Relaxed structures: ZrO2

In ZrO2, a fraction x of the Zr atoms was replaced by W. Every composition used one cell of 12 atoms with 4 of these sites, and the atoms and the lattice relaxed.

ZrW3O8 (P1), relaxed in PBE:
12
Lattice="4.997 0.0329 -0.2311 0.0331 4.8135 0.0084 -1.0766 0.0037 5.4383" pbc="T T T"
O 2.867 1.17 0.02
O 4.604 3.885 0.472
W 1.289 0.3 1.053
W 3.219 2.685 1.451
O -0.147 1.468 1.967
O 1.625 3.676 2.535
O 2.338 1.194 2.671
O 3.975 3.415 3.145
Zr 0.674 2.151 3.764
W 2.768 4.605 4.208
O -0.656 0.886 4.757
O 1.164 3.666 5.251
